Crystal record: TiPt4S4Se6 (P3m1)

The starting structure is that of PtSe2 (P-3m1), with 2/5 of the Se replaced by S and 1/5 of the Pt replaced by Ti in one ordered arrangement.

VASP relaxed the cell in r2SCAN+D3(BJ), with PBE PAW potentials (S, Ti_sv, Se, Pt), a 450 eV cutoff, Gaussian smearing of 0.1 eV. A copy was also relaxed with rev-vdW-DF2 (VASP).

Computing times, on virtual CPUs of a shared Intel Xeon server
Method | k-points | One run
r2SCAN+D3(BJ) (VASP) | 11×11×1 | not given
r2SCAN+D3(BJ) (GPAW) | 11×11×1 | 3.6 min on 8 CPUs
rev-vdW-DF2 (VASP) | 11×11×1 | not given
SCAN+rVV10 (VASP) | 11×11×1 | not given
HSE06+D3(BJ) (VASP) | 10×10×1 | not given
One run is the wall time to compute the 15-atom cell from scratch, at fixed geometry with those k-points, plus any analysis of its bands, orbitals and charges, which differs between methods. HSE06+D3(BJ) (VASP) takes its exact exchange from every second k-point along each axis.

The formation energy's elemental references include the S8 molecule. The density of states is a broadened average over interpolated bands, and can be 20% or more from the value at the Fermi level itself. The k-mesh alone can make changes of about 3% in the density of states, so its trend here is hardly resolved.

Formation energy (eV/atom): r2SCAN+D3(BJ) gives −0.645, rev-vdW-DF2 gives −0.572
Volume per atom (Å³): r2SCAN+D3(BJ) gives 20.43, rev-vdW-DF2 gives 20.10
Density of states within 0.4 eV of E_F (states/eV per atom): r2SCAN+D3(BJ) gives 0.18, rev-vdW-DF2 gives 0.30

It has no band gap in r2SCAN+D3(BJ).

The crystal is trigonal (P3m1). Its primitive cell in POSCAR format:
TiPt4S4Se6
1.0
3.1398 0 -1.8128
-3.1398 0 -1.8128
0 26.9274 0
S Ti Se Pt
4 1 6 4
Direct
0.3333 0.6667 0.4551
0.6667 0.3333 0.7504
0.6667 0.3333 0.9413
0.3333 0.6667 0.8384
0 0 0.9884
0.6667 0.3333 0.1534
0.3333 0.6667 0.0452
0.6667 0.3333 0.3607
0.3333 0.6667 0.254
0.6667 0.3333 0.5515
0.3333 0.6667 0.6518
0 0 0.2037
0 0 0.4104
0 0 0.6016
0 0 0.7942